Relaxed structures: PbSiGe2

Films of PbSiGe2 with (11-20) faces were cut to different thicknesses. Each has the bulk's composition, and bare surfaces. The in-plane lattice was held at the bulk's, and all atoms relaxed.

PbSiGe2 (P3m1), relaxed in PBEsol (Quantum ESPRESSO):
{"group": "P3m1", "cell": {"a": 4.137, "c": 6.971}, "sites": [["Ge", "1a", 0, 0, 0.469], ["Ge", "1c", "2/3", "1/3", 0.0239], ["Pb", "1c", "2/3", "1/3", 0.6322], ["Si", "1a", 0, 0, 0.1249]]}

The (11-20) surface of PbSiGe2 (P3m1), 4.1 Å film, relaxed in PBEsol (Quantum ESPRESSO):
8
Lattice="6.9718 0 0 0 7.1654 0 0 0 15.0682" pbc="T T F"
Ge 3.663 6.368 5.652
Si 5.733 6.338 6.832
Pb 2.751 4.221 7.211
Ge 0.055 0.987 7.468
Ge 0.055 4.569 7.6
Pb 2.751 0.639 7.857
Si 5.733 2.755 8.237
Ge 3.663 2.785 9.416

The (11-20) surface of PbSiGe2 (P3m1), 6.2 Å film, relaxed in PBEsol (Quantum ESPRESSO):
12
Lattice="6.9718 0 0 0 7.1654 0 0 0 17.1365" pbc="T T F"
Ge 3.984 5.394 6.118
Ge 6.851 1.485 6.497
Pb 2.572 0.539 6.767
Si 5.556 6.763 7.378
Ge 3.875 2.259 8.568
Si 6.281 2.614 8.568
Pb 2.628 4.811 8.568
Ge 6.807 4.948 8.568
Si 5.556 6.763 9.758
Pb 2.572 0.539 10.369
Ge 6.851 1.485 10.64
Ge 3.984 5.394 11.019

The (11-20) surface of PbSiGe2 (P3m1), 8.3 Å film, relaxed in PBEsol (Quantum ESPRESSO):
16
Lattice="6.9718 0 0 0 7.1654 0 0 0 19.2047" pbc="T T F"
Ge 3.826 5.675 6.024
Ge 6.735 1.287 6.502
Pb 2.465 0.744 6.743
Si 5.803 6.344 7.17
Ge 3.756 2.473 8.379
Pb 2.695 4.991 8.535
Si 6.164 2.396 8.618
Ge 6.899 4.753 8.582
Ge 6.899 1.17 10.623
Si 6.164 5.979 10.587
Pb 2.695 1.408 10.669
Ge 3.756 6.055 10.826
Si 5.803 2.761 12.034
Pb 2.465 4.326 12.462
Ge 6.735 4.87 12.703
Ge 3.826 2.092 13.181
